CuAg7P4 (P-43m)

This crystal was built from Cu2P (Fm-3m) by replacing 87.5% of the Cu by Ag in an ordered pattern.

Method
r2SCAN: meta-GGA DFT, gave the structure
HSE06: hybrid DFT, relaxed for itself
PBEsol: plane-wave DFT, relaxed for itself
PET-MAD-S 1.6: machine-learned potential, relaxed for itself

Computing times, on virtual CPUs of a shared AMD EPYC server
Method | k-points | One run
r2SCAN | 6×6×6 | 91 s on 1 CPU
PBEsol | 6×6×6 | 54 s on 1 CPU
HSE06 | 6×6×6 | 2.2 min on 8 CPUs
PET-MAD-S 1.6 | n/a | under 1 s on 1 CPU
One run is the wall time to compute the 12-atom cell from scratch, at fixed geometry with those k-points, plus any analysis of its bands, orbitals and charges, which differs between methods.

The formation energy's elemental references include orthorhombic P. HSE06 tends to make a metal's bands too wide and its moments too large, so a GGA is often nearer to measurement. The density of states is a broadened average over interpolated bands, and can be 20% or more from the value at the Fermi level itself.

Structure
{"space_group": "P-43m (No. 215)", "abc_angstrom": [5.991, 5.991, 5.991], "angles": [90, 90, 90], "sites": [["P", "4e", 0.2363, 0.2363, 0.2363], ["Ag", "3d", 0, 0, 0.5], ["Ag", "1b", 0.5, 0.5, 0.5], ["Ag", "3c", 0, 0.5, 0.5], ["Cu", "1a", 0, 0, 0]]}

Properties
Formation energy (eV/atom): r2SCAN gives 0.158, HSE06 gives 0.188, PBEsol gives 0.142, PET-MAD-S 1.6 gives 0.188
Volume per atom (Å³): r2SCAN gives 17.92, HSE06 gives 18.06, PBEsol gives 17.25, PET-MAD-S 1.6 gives 17.96
Bulk modulus (GPa): PBEsol gives 105, PET-MAD-S 1.6 gives 84
Density of states within 0.4 eV of E_F (states/eV per atom): r2SCAN gives 0.42, HSE06 gives 0.37, PBEsol gives 0.41
Shear modulus (GPa): PBEsol gives 29, PET-MAD-S 1.6 gives 24
Debye temperature from elasticity (K): PBEsol gives 254, PET-MAD-S 1.6 gives 234

It has no band gap in r2SCAN, and the states at the Fermi level are mainly P p and Ag d. It has none in HSE06 either.

Stability
At 0 K, r2SCAN finds no imaginary vibration at the zone centre. In r2SCAN it is unstable against its elements.